Relaxed structures: HfNbNiGe2

In HfNbNiGe2, a fraction x of the Ni atoms was replaced by Co. Every composition used one cell of 10 atoms with 2 of these sites, and the atoms and the lattice relaxed.

HfNbNiGe2 (C2/m), relaxed in PBEsol (VASP):
{"group": "C2/m", "cell": {"a": 9.582, "b": 3.884, "c": 9.385, "beta": 117.96}, "sites": [["Ge", "4i", 0.0349, 0.5, 0.3879], ["Ge", "4i", 0.1531, 0.5, 0.065], ["Hf", "4i", 0.0076, 0, 0.1787], ["Nb", "4i", 0.1864, 0, 0.6038], ["Ni", "4i", 0.2113, 0.5, 0.8397]]}

Hf2Nb2CoNiGe4 (Cm), relaxed in PBEsol (VASP):
{"group": "Cm", "cell": {"a": 9.507, "b": 3.908, "c": 9.366, "beta": 117.71}, "sites": [["Co", "2a", 0.2139, 0.5, 0.8387], ["Ge", "2a", 0.0362, 0.5, 0.3862], ["Ge", "2a", 0.154, 0.5, 0.0628], ["Ge", "2a", 0.3437, 0, 0.9359], ["Ge", "2a", 0.4663, 0, 0.6143], ["Hf", "2a", 0.0046, 0, 0.1751], ["Hf", "2a", 0.4926, 0.5, 0.8206], ["Nb", "2a", 0.1841, 0, 0.6048], ["Nb", "2a", 0.3173, 0.5, 0.3974], ["Ni", "2a", 0.2873, 0, 0.1643]]}

HfNbCoGe2 (C2/m), relaxed in PBEsol (VASP):
{"group": "C2/m", "cell": {"a": 9.436, "b": 3.919, "c": 9.374, "beta": 117.48}, "sites": [["Co", "4i", 0.2155, 0.5, 0.8318], ["Ge", "4i", 0.0367, 0.5, 0.3851], ["Ge", "4i", 0.1578, 0.5, 0.0592], ["Hf", "4i", 0.007, 0, 0.1765], ["Nb", "4i", 0.1803, 0, 0.6063]]}
